Computed properties of Ga4AlP3Sb2 (R3m)

Ga4AlP3Sb2 was derived from Ga4AlAs3Sb2 (R3m; itself made from GaAs by substitution) by replacing As by P.

Structure relaxed by r2SCAN in our DFT code. Relaxed separately: the hybrid HSE06 (our DFT code), PBEsol (our DFT code) and the machine-learned potential PET-MAD-S 1.6.

Computing times, on virtual CPUs of a shared AMD EPYC server
Method | k-points | One run
r2SCAN (our DFT code) | 6×6×6 | 96 s on 1 CPU
r2SCAN (VASP) | 6×6×6 | not given
PBEsol (our DFT code) | 6×6×6 | 48 s on 1 CPU
r2SCAN+SOC (our DFT code) | 6×6×6 | 94 s on 2 CPUs
MS1 (VASP) | 6×6×6 | not given
HSE06 (our DFT code) | 6×6×6 | 82 s on 8 CPUs
HISS (our DFT code) | 6×6×6 | 2.5 min on 8 CPUs
PET-MAD-S 1.6 | n/a | under 1 s on 1 CPU
One run is the wall time to compute the 10-atom cell from scratch, at fixed geometry with those k-points, plus any analysis of its bands, orbitals and charges, which differs between methods.

Spin-orbit coupling is left out of the properties listed below, though the crystal holds Sb. The formation energy's elemental references include orthorhombic P.

The crystal is trigonal (R3m). Its primitive cell in fractional coordinates:
a, b, c = 4.055, 4.055, 16.722 Å; α, β, γ = 96.96°, 90°, 60°
Al 0.3977 0.2045 0.8068
Ga 0.0022 0.9956 0.9934
Ga 0.6071 0.7859 0.1788
Ga 0.1997 0.6006 0.4008
Ga 0.7928 0.4144 0.6216
P 0.9545 0.0909 0.1364
P 0.7453 0.5095 0.7642
P 0.3501 0.2999 0.9498
Sb 0.5537 0.8927 0.339
Sb 0.147 0.7061 0.5591

Al has 4 P at 2.37 to 2.44 Å.

Property | r2SCAN | HSE06 | PBEsol | PET-MAD-S 1.6
Band gap (eV) | 0.03 | 0.36 | 0.00 | n/a
Formation energy (eV/atom) | −0.366 | −0.368 | −0.250 | −0.377
Volume per atom (Å³) | 23.58 | 23.64 | 23.38 | 23.56
Bulk modulus (GPa) | n/a | n/a | n/a | 65
Harmonic-mean electron mass (m_e) | n/a | 0.171 | n/a | n/a
Harmonic-mean hole mass (m_e) | n/a | 0.18 | n/a | n/a

The r2SCAN gap is so narrow that the bands may be crossed or inverted. The hybrid HISS in our DFT code disagrees on the band gap, giving 0.67 eV.

At 0 K, r2SCAN finds no imaginary vibration at the zone centre.